Trigonal LaTiSO6 from first principles

The starting structure is that of LaTiTeO6 (P312), with Te replaced by S.

The geometry is from PBE (VASP, 520 eV cutoff) under symmetry constraints. Values from the machine-learned potential MACE-MPA-0 follow a separate relaxation.

Computing times, on virtual CPUs of a shared server
Method | k-points | One run
PBE (VASP) | 8×8×7 | 1.8 min on 2 CPUs
r2SCAN (VASP) | 8×8×7 | 4.8 min on 2 CPUs
MACE-MPA-0 | n/a | under 1 s on 1 CPU
One run is the wall time to compute the 9-atom cell from scratch, at fixed geometry with those k-points, plus any analysis of its bands, orbitals and charges, which differs between methods.

A machine-learned potential finds that this structure, once disturbed, distorts and gains at least 132 meV per atom. The density of states is a broadened average over interpolated bands, and can be 20% or more from the value at the Fermi level itself. The formation energy's elemental references include the S8 molecule.

data_LaTiSO6
_symmetry_space_group_name_H-M 'P312'
_symmetry_Int_Tables_number 149
_cell_length_a 5.028
_cell_length_b 5.028
_cell_length_c 5.126
_cell_angle_alpha 90
_cell_angle_beta 90
_cell_angle_gamma 120
loop_
_atom_site_label
_atom_site_fract_x
_atom_site_fract_y
_atom_site_fract_z
O1 0.3005 0.3635 0.2005
S1 0.3333 0.6667 0
Ti1 0 0 0
La1 0.6667 0.3333 0.5

Formation energy (eV/atom): PBE gives −2.199, MACE-MPA-0 gives −2.385
Volume per atom (Å³): PBE gives 12.47, MACE-MPA-0 gives 12.21
Bulk modulus (GPa): MACE-MPA-0 gives 150
Density of states at E_F (states/eV per atom): PBE gives 0.44

It has no band gap in PBE, and the states at the Fermi level are mainly O p and Ti d.

At 0 K, MACE-MPA-0 finds no imaginary vibration in a supercell of 72 atoms.